TaNb5C2N4 (C2/m)

The starting structure is that of NbN (Fm-3m), with 1/6 of the Nb replaced by Ta and 1/3 of the N replaced by C in one ordered arrangement.

How was it computed?
r2SCAN: meta-GGA DFT (VASP), gave the structure
PBE: plane-wave DFT (VASP), relaxed for itself
PET-OMAD-S: machine-learned potential, relaxed for itself

Computing times, on virtual CPUs of a shared server
Method | k-points | One run
r2SCAN (VASP) | 10×6×10 | not given
r2SCAN (GPAW) | 10×6×10 | 47 min on 8 CPUs
PBE (VASP) | 10×6×10 | not given
PET-OMAD-S | n/a | under 1 s on 1 CPU
One run is the wall time to compute the 12-atom cell from scratch, at fixed geometry with those k-points, plus any analysis of its bands, orbitals and charges, which differs between methods.

The density of states is a broadened average over interpolated bands, and can be 20% or more from the value at the Fermi level itself. The formation energy's elemental references include diamond-cubic C.

Where are the atoms?
The crystal is monoclinic (C2/m). Its primitive cell in POSCAR format:
TaNb5C2N4
1.0
0 0 -3.1254
0.0131 -5.437 0
-7.727 2.7049 1.5627
C N Nb Ta
2 4 5 1
Direct
0.9215 0.5926 0.843
0.0785 0.4074 0.157
0.4139 0.0846 0.8278
0.2446 0.2377 0.4892
0.5861 0.9154 0.1722
0.7554 0.7623 0.5108
0 0 0
0.1671 0.8049 0.3342
0.3365 0.6497 0.673
0.6635 0.3503 0.327
0.8329 0.1951 0.6658
0.5 0.5 0

What is known of its stability?
At 0 K, PET-OMAD-S finds it unstable, with imaginary vibration at the zone centre (down to 70i cm⁻¹).

What does the calculation predict?
Formation energy (eV/atom): r2SCAN gives −1.045, PBE gives −0.905, PET-OMAD-S gives −1.032
Volume per atom (Å³): r2SCAN gives 10.93, PBE gives 10.98, PET-OMAD-S gives 10.72
Bulk modulus (GPa): PET-OMAD-S gives 294
Density of states within 0.4 eV of E_F (states/eV per atom): r2SCAN gives 0.34, PBE gives 0.37

It has no band gap in r2SCAN, and the states at the Fermi level are mainly Nb d.